Relaxed structures: SnGe4SiN8

In SnGe4SiN8, every Sn atom was replaced by Zr or Hf. Each began in the structure of SnGe4SiN8, and the atoms and the lattice relaxed within its symmetry.

SnGe4SiN8 (R3m), relaxed in PBEsol (VASP):
{"group": "R3m", "cell": {"a": 5.876, "c": 14.343}, "sites": [["Ge", "3a", 0, 0, 0.7514], ["Ge", "9b", 0.1676, 0.3351, 0.958], ["N", "3a", 0, 0, 0.3598], ["N", "3a", 0, 0, 0.8842], ["N", "9b", 0.0439, 0.5219, 0.8759], ["N", "9b", 0.1808, 0.3617, 0.709], ["Si", "3a", 0, 0, 0.1263], ["Sn", "3a", 0, 0, 0.4994]]}

SnGe4SiN8 (R3m), relaxed in PBE (SIESTA):
{"group": "R3m", "cell": {"a": 5.985, "c": 14.602}, "sites": [["Ge", "3a", 0, 0, 0.7516], ["Ge", "9b", 0.1676, 0.3352, 0.958], ["N", "3a", 0, 0, 0.3597], ["N", "3a", 0, 0, 0.8847], ["N", "9b", 0.0451, 0.5225, 0.8755], ["N", "9b", 0.182, 0.3639, 0.7093], ["Si", "3a", 0, 0, 0.1264], ["Sn", "3a", 0, 0, 0.4995]]}

HfGe4SiN8 (R3m), relaxed in PBE (SIESTA):
{"group": "R3m", "cell": {"a": 5.991, "c": 14.555}, "sites": [["Ge", "3a", 0, 0, 0.7511], ["Ge", "9b", 0.1682, 0.3364, 0.9577], ["Hf", "3a", 0, 0, 0.4998], ["N", "3a", 0, 0, 0.3619], ["N", "3a", 0, 0, 0.8844], ["N", "9b", 0.0408, 0.5204, 0.8747], ["N", "9b", 0.1819, 0.3639, 0.7091], ["Si", "3a", 0, 0, 0.1283]]}
